Relaxed structures: Fe2Si

In Fe2Si, one Fe atom in 24 (next to 2 Fe and 6 Si) was replaced by V or Pd. All runs used one cell of 36 atoms, in which the atoms and the lattice relaxed.

V substituting for Fe (next to 2 Fe and 6 Si) in Fe2Si (P-3m1), 1 in 24, spin-polarized, relaxed in PBEsol:
{"group": "P-31m", "cell": {"a": 6.756, "c": 9.582}, "sites": [["Fe", "1a", 0, 0, 0], ["Fe", "2c", "1/3", "2/3", 0], ["Fe", "2d", "1/3", "2/3", 0.5], ["Fe", "2e", 0, 0, 0.2501], ["Fe", "4h", "1/3", "2/3", 0.2494], ["Fe", "6k", 0, 0.3304, 0.3393], ["Fe", "6k", 0, 0.334, 0.8398], ["Si", "6k", 0, 0.3326, 0.09], ["Si", "6k", 0, 0.3425, 0.5935], ["V", "1b", 0, 0, 0.5]]}

Pd substituting for Fe (next to 2 Fe and 6 Si) in Fe2Si (P-3m1), 1 in 24, spin-polarized, relaxed in PBEsol:
{"group": "P-31m", "cell": {"a": 6.759, "c": 9.635}, "sites": [["Fe", "1a", 0, 0, 0], ["Fe", "2c", "1/3", "2/3", 0], ["Fe", "2d", "1/3", "2/3", 0.5], ["Fe", "2e", 0, 0, 0.2401], ["Fe", "4h", "1/3", "2/3", 0.249], ["Fe", "6k", 0, 0.3283, 0.3379], ["Fe", "6k", 0, 0.3348, 0.8396], ["Pd", "1b", 0, 0, 0.5], ["Si", "6k", 0, 0.3338, 0.0898], ["Si", "6k", 0, 0.3467, 0.5947]]}
